Relaxed structures: Y3Ag8

The outermost plane of Ag on both faces of a (001) film of Y3Ag8 was replaced by Li, Cu or Au. The film has 11 atoms in its cell. They relaxed, at the in-plane lattice that an earlier step gave it.

A (001) film of Y3Ag8, about 11 Å thick ({210} on the underlying cubic axes), relaxed in PBEsol:
11
Lattice="4.2071 0 0 -2.1035 4.7386 0 0 0 22.9528" pbc="T T F"
Ag 2.104 3.042 6.9
Y 0 1.117 7.523
Ag 0 3.958 8.584
Ag 2.104 1.976 9.58
Ag 0 0.161 10.431
Y 0 3.019 11.476
Ag 2.104 1.138 12.522
Ag 2.104 4.062 13.373
Ag 0 2.08 14.368
Y 2.104 0.183 15.43
Ag 2.104 2.996 16.053

A (001) film of Y3Ag8, about 11 Å thick ({210} on the underlying cubic axes), relaxed in r2SCAN:
11
Lattice="4.2071 0 0 -2.1035 4.7386 0 0 0 22.9528" pbc="T T F"
Ag 2.104 3.019 6.736
Y 0 1.096 7.424
Ag 0 3.932 8.514
Ag 2.104 1.98 9.52
Ag 0 0.165 10.382
Y 0 3.019 11.476
Ag 2.104 1.134 12.571
Ag 2.104 4.058 13.433
Ag 0 2.106 14.439
Y 2.104 0.203 15.529
Ag 2.104 3.018 16.217

A (001) film of Y3Ag8, about 11 Å thick ({210} on the underlying cubic axes), with Li for the outermost Ag, relaxed in PBEsol:
11
Lattice="4.2071 0 0 -2.1035 4.7386 0 0 0 22.1526" pbc="T T F"
Li 2.104 2.817 6.088
Y 0 0.798 7.392
Ag 0 3.633 7.94
Ag 2.104 2.006 9.107
Ag 0 0.16 10.185
Y 0 3.019 11.076
Ag 2.104 1.139 11.967
Ag 2.104 4.032 13.046
Ag 0 2.405 14.212
Y 2.104 0.501 14.761
Li 2.104 3.22 16.065

A (001) film of Y3Ag8, about 11 Å thick ({210} on the underlying cubic axes), with Cu for the outermost Ag, relaxed in PBEsol:
11
Lattice="4.2071 0 0 -2.1035 4.7386 0 0 0 22.1526" pbc="T T F"
Cu 2.104 3.093 6.936
Y 0 1.182 7.055
Ag 0 4.004 8.167
Ag 2.104 1.935 9.239
Ag 0 0.14 10.008
Y 0 3.019 11.076
Ag 2.104 1.16 12.144
Ag 2.104 4.102 12.913
Ag 0 2.034 13.986
Y 2.104 0.117 15.098
Cu 2.104 2.945 15.216

A (001) film of Y3Ag8, about 11 Å thick ({210} on the underlying cubic axes), with Cu for the outermost Ag, relaxed in r2SCAN:
11
Lattice="4.2071 0 0 -2.1035 4.7386 0 0 0 22.1526" pbc="T T F"
Y 0 1.165 6.923
Cu 2.104 3.067 6.859
Ag 0 3.985 8.108
Ag 2.104 1.933 9.19
Ag 0 0.142 9.966
Y 0 3.019 11.076
Ag 2.104 1.157 12.186
Ag 2.104 4.105 12.963
Ag 0 2.053 14.044
Y 2.104 0.134 15.229
Cu 2.104 2.971 15.294

A (001) film of Y3Ag8, about 11 Å thick ({210} on the underlying cubic axes), with Au for the outermost Ag, relaxed in PBEsol:
11
Lattice="4.2071 0 0 -2.1035 4.7386 0 0 0 22.1526" pbc="T T F"
Au 2.104 3.062 6.571
Y 0 1.176 7.015
Ag 0 4.006 8.228
Ag 2.104 1.968 9.208
Ag 0 0.172 10.013
Y 0 3.019 11.076
Ag 2.104 1.128 12.14
Ag 2.104 4.069 12.944
Ag 0 2.032 13.925
Y 2.104 0.123 15.137
Au 2.104 2.976 15.582

A (001) film of Y3Ag8, about 11 Å thick ({210} on the underlying cubic axes), with Au for the outermost Ag, relaxed in r2SCAN:
11
Lattice="4.2071 0 0 -2.1035 4.7386 0 0 0 22.1526" pbc="T T F"
Au 2.104 2.978 6.405
Y 0 1.105 6.878
Ag 0 3.941 8.157
Ag 2.104 1.952 9.144
Ag 0 0.168 9.949
Y 0 3.019 11.076
Ag 2.104 1.132 12.203
Ag 2.104 4.086 13.008
Ag 0 2.097 13.996
Y 2.104 0.195 15.275
Au 2.104 3.06 15.747
